Relaxed structures: Sc6Si2Te3Se

One point defect at a time was put into Sc6Si2Te3Se: Te-on-Sc antisite (next to 1 Se, 2 Si and 3 Te); Te vacancy (site 1 of 2); Te vacancy (site 2 of 2). The perfect cell has 36 atoms. Its lattice was held, and the atoms relaxed.

Sc6Si2Te3Se (P-1), relaxed in r2SCAN:
{"group": "P-1", "cell": {"a": 3.984, "b": 8.125, "c": 9.042, "alpha": 104.23, "beta": 102.73, "gamma": 90.0}, "sites": [["Sc", "2i", 0.1643, 0.6121, 0.329], ["Sc", "2i", 0.1744, 0.0647, 0.3486], ["Sc", "2i", 0.4866, 0.2577, 0.9731], ["Se", "1c", 0, 0.5, 0], ["Si", "2i", 0.3326, 0.1657, 0.6651], ["Te", "1a", 0, 0, 0], ["Te", "2i", 0.3371, 0.6642, 0.6737]]}

Sc6Si2Te3Se (P-1), relaxed in PBEsol:
{"group": "P-1", "cell": {"a": 3.925, "b": 8.024, "c": 8.925, "alpha": 75.55, "beta": 77.3, "gamma": 90.0}, "sites": [["Sc", "2i", 0.1633, 0.6096, 0.6726], ["Sc", "2i", 0.1735, 0.0658, 0.6531], ["Sc", "2i", 0.4876, 0.2597, 0.025], ["Se", "1c", 0, 0.5, 0], ["Si", "2i", 0.3323, 0.1652, 0.3356], ["Te", "1a", 0, 0, 0], ["Te", "2i", 0.3368, 0.6647, 0.3269]]}

A neutral Te-on-Sc antisite (next to 1 Se, 2 Si and 3 Te) in Sc6Si2Te3Se (P-1), 36-atom cell, relaxed in r2SCAN:
36
Lattice="-2.0579 -3.9839 7.8604 -6.7618 -1.992 -7.8717 8.8197 -5.9759 0.0113" pbc="T T T"
Si -1.23 -5.95 -6.602
Sc 1.307 -5.993 -5.882
Te -4.579 -3.977 -5.17
Sc -1.628 -3.977 -4.81
Se 0.748 -7.989 -4.168
Sc -5.094 -6.054 -3.1
Te -2.161 -5.994 -2.671
Te -2.02 -1.997 -2.672
Te 3.383 -7.942 -2.351
Sc 0.845 -9.86 -2.116
Sc 0.858 -6.094 -2.122
Si 3.308 -5.718 -1.166
Si -5.499 -4.238 -1.213
Sc -2.915 -7.953 -0.535
Sc 5.909 -5.967 -0.547
Sc -2.893 -4.018 -0.542
Te 0.016 -4.022 -0.064
Te 0.026 -7.964 -0.032
Sc 2.944 -8.013 0.566
Sc 2.899 -3.859 0.633
Sc -5.917 -6.042 0.658
Si 5.529 -7.993 1.244
Si -3.283 -5.983 1.29
Sc -0.766 -5.967 2.001
Sc -0.739 -1.993 1.951
Te 2.204 -9.935 2.646
Te 2.136 -5.982 2.595
Sc 4.998 -5.975 2.948
Sc -3.708 -4 3.044
Se -0.993 -7.991 3.898
Se -1.003 -3.96 3.89
Sc 1.67 -7.892 4.785
Te 4.597 -7.953 5.206
Sc -1.249 -5.975 5.811
Si 1.257 -5.957 6.596
Te -2.042 -3.955 7.793

A neutral Te-on-Sc antisite (next to 1 Se, 2 Si and 3 Te) in Sc6Si2Te3Se (P-1), 36-atom cell, relaxed in PBEsol:
36
Lattice="-2.0468 -3.9246 7.7583 -6.6595 -1.9623 -7.7522 8.7063 -5.8868 -0.0061" pbc="T T T"
Si -1.208 -5.876 -6.521
Sc 1.308 -5.899 -5.804
Te -4.517 -3.877 -5.045
Sc -1.589 -3.931 -4.741
Se 0.796 -7.877 -4.101
Sc -5.029 -5.974 -3.075
Te -2.128 -5.906 -2.627
Te -2 -1.979 -2.639
Te 3.404 -7.787 -2.345
Sc 0.805 -9.743 -2.1
Sc 0.832 -5.989 -2.113
Si -5.431 -4.173 -1.196
Si 3.253 -5.6 -1.126
Sc 5.831 -5.904 -0.568
Sc -2.851 -7.835 -0.526
Sc -2.85 -3.95 -0.537
Te 0.015 -3.968 -0.073
Te 0.032 -7.844 -0.039
Sc 2.891 -7.898 0.547
Sc -5.863 -5.948 0.664
Sc 2.838 -3.776 0.656
Si 5.452 -7.872 1.22
Si -3.257 -5.892 1.269
Sc -0.719 -1.979 1.933
Sc -0.759 -5.88 1.987
Te 2.108 -5.898 2.537
Te 2.164 -9.802 2.621
Sc 4.938 -5.888 2.924
Sc -3.657 -3.937 3.021
Se -0.991 -7.87 3.843
Se -1.002 -3.91 3.839
Sc 1.63 -7.766 4.698
Te 4.52 -7.838 5.131
Sc -1.235 -5.888 5.721
Si 1.241 -5.866 6.517
Te -2.041 -3.904 7.684

A neutral Te vacancy (site 1 of 2) in Sc6Si2Te3Se (P-1), 36-atom cell, relaxed in r2SCAN:
{"group": "P-1", "cell": {"a": 9.049, "b": 10.567, "c": 10.654, "alpha": 64.86, "beta": 86.58, "gamma": 65.26}, "sites": [["Sc", "2i", 0.0207, 0.241, 0.7341], ["Sc", "2i", 0.0902, 0.2993, 0.3711], ["Sc", "2i", 0.13, 0.8085, 0.8483], ["Sc", "2i", 0.2012, 0.8635, 0.4858], ["Sc", "2i", 0.2425, 0.3698, 0.9605], ["Sc", "2i", 0.3166, 0.4297, 0.5989], ["Sc", "2i", 0.3509, 0.9078, 0.067], ["Sc", "2i", 0.4223, 0.9655, 0.7079], ["Sc", "2i", 0.4641, 0.4706, 0.1804], ["Se", "1g", 0, 0.5, 0.5], ["Se", "2i", 0.3355, 0.1672, 0.8344], ["Si", "2i", 0.111, 0.0559, 0.6108], ["Si", "2i", 0.221, 0.6148, 0.724], ["Si", "2i", 0.4438, 0.7216, 0.9448], ["Te", "2i", 0.1046, 0.5637, 0.1134], ["Te", "2i", 0.2243, 0.1084, 0.2153], ["Te", "2i", 0.329, 0.6704, 0.3296], ["Te", "2i", 0.4396, 0.2245, 0.4487]]}

A neutral Te vacancy (site 1 of 2) in Sc6Si2Te3Se (P-1), 36-atom cell, relaxed in PBEsol:
{"group": "P-1", "cell": {"a": 8.932, "b": 10.407, "c": 10.51, "alpha": 64.91, "beta": 86.8, "gamma": 65.32}, "sites": [["Sc", "2i", 0.0206, 0.2428, 0.734], ["Sc", "2i", 0.0911, 0.301, 0.3707], ["Sc", "2i", 0.1278, 0.8101, 0.8501], ["Sc", "2i", 0.2028, 0.863, 0.4846], ["Sc", "2i", 0.2413, 0.3683, 0.9605], ["Sc", "2i", 0.316, 0.4288, 0.5992], ["Sc", "2i", 0.3513, 0.9087, 0.0678], ["Sc", "2i", 0.4233, 0.9669, 0.7078], ["Sc", "2i", 0.4625, 0.471, 0.1816], ["Se", "1g", 0, 0.5, 0.5], ["Se", "2i", 0.3357, 0.1671, 0.8344], ["Si", "2i", 0.1111, 0.0556, 0.6105], ["Si", "2i", 0.2204, 0.6161, 0.7248], ["Si", "2i", 0.4439, 0.721, 0.9447], ["Te", "2i", 0.1055, 0.5629, 0.1132], ["Te", "2i", 0.2244, 0.1086, 0.2163], ["Te", "2i", 0.3293, 0.6699, 0.3301], ["Te", "2i", 0.4402, 0.2245, 0.4486]]}

A neutral Te vacancy (site 2 of 2) in Sc6Si2Te3Se (P-1), 36-atom cell, relaxed in r2SCAN:
35
Lattice="-2.0579 -3.9839 7.8604 -6.7618 -1.992 -7.8717 8.8197 -5.9759 0.0113" pbc="T T T"
Si -1.235 -5.973 -6.555
Sc 1.308 -5.985 -5.841
Te -4.547 -3.963 -5.206
Sc -1.625 -3.987 -4.819
Se 1.043 -7.965 -3.919
Se 1.02 -3.987 -3.931
Sc 3.675 -7.965 -3.053
Sc -5.113 -5.965 -3.062
Te -2.186 -5.931 -2.64
Sc 0.766 -9.965 -2.016
Sc 0.767 -5.964 -2.02
Si 3.302 -5.976 -1.305
Si -5.519 -3.981 -1.317
Sc -2.942 -7.971 -0.524
Sc 5.87 -5.97 -0.478
Sc -2.946 -3.984 -0.499
Te 0.005 -7.965 0.004
Te -0.024 -3.955 -0.025
Te -0.028 -0.032 -0.038
Sc 2.959 -7.964 0.501
Sc -5.888 -5.979 0.497
Sc 2.934 -3.985 0.513
Si 5.533 -7.975 1.328
Si -3.307 -5.972 1.295
Sc -0.792 -5.977 2.035
Sc -0.753 -1.984 2.033
Te 2.18 -5.973 2.635
Te 2.211 -9.982 2.658
Sc 5.117 -5.973 3.079
Sc -3.688 -3.986 3.051
Se -1.038 -3.985 3.936
Sc 1.646 -7.98 4.806
Te 4.575 -8.012 5.232
Sc -1.282 -5.983 5.802
Si 1.222 -5.978 6.548

A neutral Te vacancy (site 2 of 2) in Sc6Si2Te3Se (P-1), 36-atom cell, relaxed in PBEsol:
35
Lattice="-2.0468 -3.9246 7.7583 -6.6595 -1.9623 -7.7522 8.7063 -5.8868 -0.0061" pbc="T T T"
Si -1.209 -5.884 -6.467
Sc 1.315 -5.895 -5.751
Te -4.475 -3.906 -5.132
Sc -1.59 -3.924 -4.737
Se 1.04 -7.846 -3.868
Se 1.015 -3.929 -3.881
Sc 3.629 -7.845 -3.035
Sc -5.05 -5.876 -3.028
Te -2.158 -5.848 -2.597
Sc 0.746 -9.817 -2.005
Sc 0.746 -5.873 -2.01
Si 3.265 -5.888 -1.288
Si -5.442 -3.92 -1.284
Sc -2.886 -7.854 -0.522
Sc 5.811 -5.884 -0.493
Sc -2.888 -3.917 -0.5
Te 0.005 -7.845 0.004
Te -0.017 -3.901 -0.017
Te -0.023 -0.03 -0.033
Sc 2.9 -7.845 0.5
Sc -5.83 -5.891 0.511
Sc 2.88 -3.925 0.512
Si 5.453 -7.858 1.299
Si -3.27 -5.881 1.272
Sc -0.774 -5.889 2.025
Sc -0.736 -1.954 2.02
Te 2.18 -9.83 2.61
Te 2.152 -5.885 2.594
Sc 5.054 -5.883 3.047
Sc -3.643 -3.933 3.034
Se -1.032 -3.925 3.885
Sc 1.608 -7.861 4.72
Te 4.501 -7.888 5.156
Sc -1.289 -5.896 5.718
Si 1.195 -5.89 6.461
